MgIn2Se3S (P1)

MgIn2Se3S was built from MgIn2Se4 (I-4) by replacing 25% of the Se by S in an ordered pattern.

r2SCAN: meta-GGA DFT (our DFT code), gave the structure
HSE06: hybrid DFT (our DFT code), at the r2SCAN geometry
PBEsol: plane-wave DFT (our DFT code), relaxed for itself
HLE17: meta-GGA DFT (VASP), at the r2SCAN geometry

Computing times, on virtual CPUs of a shared AMD EPYC server
Method | k-points | One run
r2SCAN (our DFT code) | 6×6×6 | 2.9 min on 1 CPU
PBEsol (our DFT code) | 6×6×6 | 1.7 min on 1 CPU
r2SCAN+D3(BJ) (our DFT code) | 6×6×6 | 1.9 min on 1 CPU
HLE17 (VASP) | 6×6×6 | not given
HSE06 (our DFT code) | 4×4×4 | 1.8 min on 2 CPUs
One run is the wall time to compute the 7-atom cell from scratch, at fixed geometry with those k-points, plus any analysis of its bands, orbitals and charges, which differs between methods.

The formation energy's elemental references include the S8 molecule. HLE17 is the meta-GGA TPSS with its exchange raised by a quarter and its correlation halved, for band gaps.

The crystal is triclinic, P1 (No. 1), with a = 5.814 Å, b = 5.853 Å, c = 7.069 Å, α = 65.6°, β = 65.9°, γ = 89.5°. Its sites are Mg (0.010, 0.999, 0.993); S (0.380, 0.881, 0.747); Se (0.640, 0.604, 0.265), (0.870, 0.370, 0.730), (0.098, 0.136, 0.265); In (0.499, 0.505, 0.998), (0.253, 0.754, 0.502). Mg has 1 S at 2.46 and 3 Se at 2.59 Å; In has 1 S at 2.49 and 3 Se at 2.60 to 2.61 Å.

Property | Method and value
Band gap (eV) | r2SCAN gives 1.97, HSE06 gives 2.40, PBEsol gives 1.37, HLE17 gives 2.09
Formation energy (eV/atom) | r2SCAN gives −0.951, PBEsol gives −0.735
Volume per atom (Å³) | r2SCAN gives 28.04, PBEsol gives 27.09
Mean static permittivity | r2SCAN gives 8.7, PBEsol gives 9.8
Bulk modulus (GPa) | PBEsol gives 29
Harmonic-mean electron mass (m_e) | r2SCAN gives 0.209, PBEsol gives 0.157, HLE17 gives 0.285

In r2SCAN the gap is direct; the valence edge is mainly Se p.

At 0 K, r2SCAN finds no imaginary vibration at the zone centre.